In2AlGa2As5 (P1)

This crystal was modelled from In2Ga3As5 (C2; itself made from GaAs by substitution) by replacing 33.3% of the Ga by Al in an ordered pattern.

How was it computed?
VASP relaxed the cell in PBEsol, with PBE PAW potentials (Al, Ga_d, As, In_d), a 450 eV cutoff, Gaussian smearing of 0.02 eV. That geometry also served for the hybrid HSE06@PBE (GPAW). A copy was also relaxed with the machine-learned potential PET-MAD-S 1.6.

Computing times, on virtual CPUs of a shared server
Method | k-points | One run
PBEsol (VASP) | 5×5×4 | not given
TPSS (VASP) | 5×5×4 | not given
HSE06@PBE (GPAW) | 3×3×2 | 2.9 min on 2 CPUs
PET-MAD-S 1.6 | n/a | under 1 s on 1 CPU
One run is the wall time to compute the 10-atom cell from scratch, at fixed geometry with those k-points, plus any analysis of its bands, orbitals and charges, which differs between methods.

Where are the atoms?
The crystal is triclinic (P1). Its primitive cell in fractional coordinates:
a, b, c = 7.125, 7.127, 9.23 Å; α, β, γ = 130.14°, 130.15°, 48.35°
Al 0.6028 0.803 0.8069
Ga 0.402 0.5988 0.0005
Ga 0.1969 0.3966 0.1926
As 0.2739 0.944 0.9151
As 0.0568 0.7251 0.085
As 0.8472 0.5467 0.2829
As 0.6177 0.382 0.4996
As 0.453 0.154 0.7177
In 0.8035 0.0043 0.6039
In 0.9962 0.1956 0.3957

What does the calculation predict?
Band gap (eV): PBEsol gives 0.36, HSE06@PBE gives 1.11
Formation energy (eV/atom): PBEsol gives −0.284, PET-MAD-S 1.6 gives −0.443
Volume per atom (Å³): PBEsol gives 24.77, PET-MAD-S 1.6 gives 24.92
Bulk modulus (GPa): PET-MAD-S 1.6 gives 61
Harmonic-mean electron mass (m_e): PBEsol gives 0.025

In PBEsol the gap is direct; the valence edge is mainly As p; the conduction edge is mainly As s and Ga s. The tight-binding model GFN1-xTB has no result, as it failed a test of convergence.

What is known of its stability?
At 0 K, PET-MAD-S 1.6 finds no imaginary vibration in a supercell of 40 atoms.